Relaxed structures: CsInBr3

Films of CsInBr3 with (10-10) faces were cut to different thicknesses. Each has the bulk's composition, and bare surfaces. The in-plane lattice was held at the bulk's, and all atoms relaxed.

The (10-10) surface of CsInBr3 (R-3), 4.7 Å film, relaxed in PBEsol:
20
Lattice="8.1148 0 0 0 19.2863 0 0 0 17.2425" pbc="T T F"
Br 2.106 17.781 6.476
Br 5.338 8.142 6.785
Br 0.898 10.573 7.162
In 3.77 15.758 7.285
Br 1.898 5.772 7.39
Br 6.846 14.029 7.589
Cs 4.312 11.496 7.799
Cs 3.908 1.196 7.887
Br 7.363 1.918 7.975
In 3.872 6.903 8.442
In 0.185 12.383 8.8
Br 4.809 17.368 9.268
Cs 7.861 7.79 9.444
Cs 0.15 18.09 9.356
Br 5.326 5.257 9.654
Br 2.159 13.514 9.853
In 0.288 3.528 9.957
Br 3.159 8.714 10.08
Br 6.835 11.144 10.457
Br 1.952 1.505 10.766

The (10-10) surface of CsInBr3 (R-3), 7.0 Å film, relaxed in PBEsol:
30
Lattice="8.1148 0 0 0 19.2863 0 0 0 19.5855" pbc="T T F"
Br 4.301 7.793 6.039
In 4.001 14.7 6.085
Br 3.343 17.317 6.478
Br 1.815 4.526 7.254
Cs 4.137 1.425 7.404
Br 7.657 1.177 7.598
In 3.595 6.205 7.833
Br 2.008 13.821 8.154
Cs 0.206 17.131 8.223
Br 7.896 10.699 8.345
Br 6.14 14.109 8.292
Cs 4.156 10.844 8.383
Br 5.504 4.755 8.741
In 0 3.214 9.793
Br 3.015 7.693 9.809
In 0 12.858 9.793
Br 5.1 18.022 9.776
Br 2.611 1.674 10.844
Cs 3.959 14.871 11.203
Br 0.219 15.016 11.24
Br 1.974 11.607 11.294
Cs 7.909 8.584 11.362
Br 6.107 11.894 11.432
In 4.519 0.223 11.753
Br 0.458 5.252 11.987
Cs 3.977 5.004 12.182
Br 6.3 1.903 12.331
Br 4.772 8.398 13.108
In 4.114 11.015 13.5
Br 3.814 17.922 13.546

The (10-10) surface of CsInBr3 (R-3), 7.0 Å film, relaxed in r2SCAN:
30
Lattice="8.2137 0 0 0 19.6293 0 0 0 19.5855" pbc="T T F"
Br 4.41 7.891 5.984
In 4.038 14.895 6.004
Br 3.492 17.525 6.499
Br 1.85 4.651 7.123
Cs 4.18 1.422 7.357
Br 7.81 1.191 7.551
In 3.629 6.31 7.755
Br 2.024 14.097 8.174
Cs 0.208 17.419 8.194
Br 8.038 10.936 8.317
Cs 4.174 11.035 8.344
Br 6.231 14.341 8.28
Br 5.508 4.847 8.704
Br 2.99 7.791 9.721
In 0 3.272 9.793
In 0 13.086 9.793
Br 5.224 18.381 9.864
Br 2.705 1.696 10.882
Cs 4.039 15.137 11.242
Br 1.983 11.832 11.306
Br 0.176 15.237 11.269
Cs 8.006 8.753 11.391
Br 6.19 12.075 11.412
In 4.585 0.233 11.83
Br 0.404 5.352 12.034
Cs 4.033 5.121 12.228
Br 6.363 1.892 12.462
Br 4.722 8.647 13.087
In 4.176 11.277 13.582
Br 3.804 18.281 13.602

The (10-10) surface of CsInBr3 (R-3), 9.4 Å film, relaxed in PBEsol:
40
Lattice="8.1148 0 0 0 19.2863 0 0 0 21.9286" pbc="T T F"
Br 6.298 8.583 6.719
Br 1.826 18.247 6.745
In 4.425 6.722 7.283
In 3.713 16.392 7.292
Br 7.48 1.674 7.809
Br 0.636 11.318 7.765
Cs 4.331 11.375 7.942
Cs 3.799 1.729 7.985
Br 1.874 4.759 8.646
Br 6.256 14.407 8.601
Br 6.002 4.913 9.114
Br 2.131 14.548 9.073
In 0.033 12.972 9.646
In 8.091 3.329 9.686
Cs 0.109 8.007 9.724
Cs 8.025 17.635 9.744
Br 3.912 8.253 9.867
Br 4.199 17.881 9.911
Br 1.566 1.442 10.797
Br 6.555 11.092 10.758
Br 2.492 11.415 11.132
Br 5.618 1.766 11.171
Br 7.974 14.263 12.018
Br 0.146 4.605 12.062
Cs 3.948 4.85 12.205
In 4.082 9.529 12.243
Cs 4.147 14.509 12.185
In 4.024 19.172 12.283
Br 6.171 7.945 12.815
Br 1.927 17.596 12.856
Br 2.183 8.098 13.282
Br 5.916 17.736 13.328
Cs 0.259 11.128 13.943
Cs 7.842 1.482 13.987
Br 4.692 11.183 14.119
Br 3.422 1.539 14.163
In 7.748 6.136 14.645
In 0.345 15.751 14.637
Br 5.874 4.275 15.21
Br 2.231 13.896 15.183

The (10-10) surface of CsInBr3 (R-3), 9.4 Å film, relaxed in r2SCAN:
40
Lattice="8.2137 0 0 0 19.6293 0 0 0 21.9286" pbc="T T F"
Br 6.483 8.722 6.66
Br 1.73 18.549 6.682
In 4.573 6.862 7.11
In 3.654 16.702 7.117
Br 0.654 11.641 7.747
Br 7.56 1.831 7.778
Cs 3.761 1.776 7.904
Cs 4.457 11.592 7.873
Br 1.889 4.875 8.701
Br 6.334 14.692 8.669
Br 6.095 5.044 9.107
Br 2.132 14.849 9.073
In 8.173 3.453 9.692
Cs 0.171 8.186 9.749
In 0.047 13.266 9.662
Br 4.052 8.417 9.825
Cs 8.045 17.99 9.774
Br 4.153 18.223 9.859
Br 1.495 1.531 10.8
Br 6.72 11.353 10.774
Br 2.612 11.555 11.128
Br 5.601 1.733 11.155
Br 0.055 4.669 12.104
Br 8.167 14.492 12.07
Cs 3.936 4.901 12.179
In 4.147 9.633 12.236
Cs 4.275 14.726 12.155
In 4.059 19.449 12.267
Br 6.226 8.042 12.821
Br 1.974 17.866 12.855
Br 2.218 8.211 13.228
Br 5.986 18.023 13.259
Cs 0.345 11.311 14.025
Cs 7.864 1.494 14.056
Br 3.453 1.445 14.181
Br 4.76 11.256 14.15
In 7.747 6.224 14.819
In 0.452 16.014 14.812
Br 2.377 14.167 15.246
Br 5.838 4.364 15.268
